Crystal record: Ni2Ru7 (Immm)

Ni2Ru7 was built from Ag2Cu7 (Immm) by replacing Ag by Ni, then replacing Cu by Ru.

Our DFT code relaxed the cell in r2SCAN, with our DFT code's soft PAW datasets, plane waves to 500 eV, Gaussian smearing of 0.1 eV. That geometry also served for the hybrid HSE06 (our DFT code) and the hybrid HISS (our DFT code). A copy was also relaxed with the machine-learned potential PET-OMat-S.

Computing times, on virtual CPUs of a shared AMD EPYC server
Method | k-points | One run
r2SCAN (our DFT code) | 13×13×13 | 2.9 min on 2 CPUs
r2SCAN (VASP) | 13×13×13 | not given
r2SCAN+rVV10 (our DFT code) | 13×13×13 | 94 s on 2 CPUs
HSE06 (our DFT code) | 12×12×12 | 1.9 min on 16 CPUs
HISS (our DFT code) | 12×12×12 | 2.2 min on 16 CPUs
PET-OMat-S | n/a | under 1 s on 1 CPU
One run is the wall time to compute the 9-atom cell from scratch, at fixed geometry with those k-points, plus any analysis of its bands, orbitals and charges, which differs between methods.

The properties listed below are for a state with no moment on Ni. HSE06 tends to make a metal's bands too wide and its moments too large, so a GGA is often nearer to measurement. HISS tends to make a metal's bands too wide and its moments too large, so a GGA is often nearer to measurement. HISS is a doubly range-separated hybrid on PBE, with exact exchange only at middle range. The density of states is a broadened average over interpolated bands, and can be 20% or more from the value at the Fermi level itself.

The crystal is orthorhombic (Immm). Its primitive cell in POSCAR format:
Ni2Ru7
1.0
-2.6597 0 0
0 3.7278 0
1.3299 -1.8639 -11.7598
Ru Ni
7 2
Direct
0 0 0
0.8845 0.8845 0.7689
0.1155 0.1155 0.2311
0.67 0.67 0.34
0.33 0.33 0.66
0.5567 0.5567 0.1134
0.4433 0.4433 0.8866
0.7751 0.7751 0.5503
0.2249 0.2249 0.4497

Formation energy (eV/atom): r2SCAN gives 0.140, PET-OMat-S gives 0.120
Volume per atom (Å³): r2SCAN gives 12.96, PET-OMat-S gives 13.23
Bulk modulus (GPa): PET-OMat-S gives 268
Density of states at E_F (states/eV per atom): r2SCAN gives 1.13, HSE06 gives 0.83, HISS gives 0.79

It has no band gap in r2SCAN, and the states at the Fermi level are mainly Ru d and Ni d. It has none in HSE06 or HISS either.

At 0 K, PET-OMat-S finds no imaginary vibration in a supercell of 72 atoms. In r2SCAN it is unstable against its elements.